AuAlSe2 (P2/c)

This crystal was modelled from AuAlS2 (P2/c) by replacing S by Se.

Method
We optimised the atoms and lattice with plane-wave HSE06 in our DFT code, keeping the symmetry. We then ran LAK (VASP) on the result. For comparison we relaxed it with r2SCAN (our DFT code) and the machine-learned potential SevenNet-0.

Computing times, on virtual CPUs of a shared Intel Xeon server
Method | k-points | One run
HSE06 (our DFT code) | 3×5×3 | 2.4 min on 2 CPUs
r2SCAN (our DFT code) | 4×8×5 | 2 min on 2 CPUs
LAK (VASP) | 4×8×5 | not given
mBEEF (VASP) | 4×8×5 | not given
sX-LDA (VASP) | 2×4×3 | not given
SevenNet-0 | n/a | under 1 s on 1 CPU
One run is the wall time to compute the 8-atom cell from scratch, at fixed geometry with those k-points, plus any analysis of its bands, orbitals and charges, which differs between methods. Semilocal runs correct the energies, forces and stresses of HSE06 (our DFT code) for a coarse k-mesh, and a single run's time leaves them out.

The HSE06 k-mesh is coarse, which can put its gap about 0.05 eV off.

Structure
data_AuAlSe2
_symmetry_space_group_name_H-M 'P2/c'
_symmetry_Int_Tables_number 13
_cell_length_a 7.259
_cell_length_b 3.789
_cell_length_c 6.45
_cell_angle_alpha 90
_cell_angle_beta 96.26
_cell_angle_gamma 90
loop_
_atom_site_label
_atom_site_fract_x
_atom_site_fract_y
_atom_site_fract_z
Al1 0.5 0.2151 0.25
Se1 0.3111 0.7448 0.054
Au1 0 0 0

Al has 6 Se at 2.51 to 2.67 Å.

Properties
Band gap (eV): HSE06 gives 1.38, r2SCAN gives 0.98, LAK gives 1.20
Formation energy (eV/atom): HSE06 gives −0.613, r2SCAN gives −0.597, SevenNet-0 gives −0.530
Volume per atom (Å³): HSE06 gives 22.04, r2SCAN gives 22.02, SevenNet-0 gives 22.88
Bulk modulus (GPa): SevenNet-0 gives 50
Harmonic-mean electron mass (m_e): r2SCAN gives 0.226
Harmonic-mean hole mass (m_e): r2SCAN gives 0.43
Shear modulus (GPa): SevenNet-0 gives 17
Debye temperature from elasticity (K): SevenNet-0 gives 186

In HSE06 the gap is indirect. PBEsol in our DFT code disagrees on the band gap, giving 0.48 eV. Rev-vdW-DF2 in the program VASP disagrees on the band gap, giving 0.62 eV.

Stability
At 0 K, HSE06 finds no imaginary vibration at the zone centre.